Magnetic moments of NdPr4Ni2Zn3 (P4/mmm)

The starting structure is that of CeLa4Zn5 (P4/mmm), with La replaced by Pr, the Zn on one of its sites replaced by Ni, and Ce replaced by Nd.

Method
VASP relaxed the atoms and the lattice in PBE, with PBE PAW potentials (Ni_pv, Zn, Pr_3, Nd_3), a 520 eV cutoff, Gaussian smearing of 0.1 eV and 7×7×2 k-points along the computed cell's own vectors. The spins are collinear and spin–orbit coupling is left out, so no moment has an orbital part. An atom's moment is the part within a sphere round it, so the atoms' moments needn't add up to the cell's.

Computing times, on virtual CPUs of a shared server
Method | k-points | Work | Runs | Total CPU time
PBE (VASP) | 7×7×2 | 1 cell of 10 atoms, relaxed | 7 | 6.4 h
A total includes any relaxation, mostly from another method's geometry, and further runs for band edges, spin states, other properties or references, whose cells and meshes can differ.

The 4f electrons of Pr are frozen in the core, as in Pr³⁺, so no computed moment includes theirs. By Hund's rules the free ion has 3.2 μB, from spin and orbit together, and a crystal's field can lower that. The 4f electrons of Nd are frozen in the core, as in Nd³⁺, so no computed moment includes theirs. By Hund's rules the free ion has 3.27 μB, from spin and orbit together, and a crystal's field can lower that. The PBE formation energy is against the pure elements, each relaxed by the same method, and has no fitted corrections. In a test on known compounds, such values lay typically 0.05 eV per atom from measured enthalpies, and over 0.18 in one case of ten. It doesn't show whether the crystal is stable against other compounds.

Structure
The crystal is tetragonal, P4/mmm (No. 123), with a = 3.632 Å, c = 18.182 Å. These and the sites are of the conventional cell, and the computed one has 10 atoms.

Element | Site | Position | Spin moment in PBE, without the 4f electrons of Pr and Nd (μB)
Ni | 2h | 1/2, 1/2, 0.3021 | 0.00
Zn | 2h | 1/2, 1/2, 0.0999 | 0.00
Zn | 1d | 1/2, 1/2, 1/2 | 0.00
Pr | 2g | 0, 0, 0.2079 | 0.00
Pr | 2g | 0, 0, 0.3941 | 0.00
Nd | 1a | 0, 0, 0 | 0.00

Results
Property | Method and value
Net spin moment of the 10-atom cell, without the 4f electrons of Pr and Nd | PBE gives 0.01 μB
Formation energy | PBE gives −0.262 eV/atom
Volume | PBE gives 23.99 Å³ per atom

In PBE the state given has no atom with a moment of 0.1 μB or more, and no gap or one of under 0.1 eV. Its spins started with sizes of 1.5 μB on Ni. The crystal was first relaxed from a start with parallel spins, and two other patterns of signs were then tried at that geometry. Both ended with much the same moments as the first. An order that wasn't tried may lie lower. The relaxation kept the symmetry of the atoms and their starting spins. Any distortions of under 0.02 Å were then averaged out.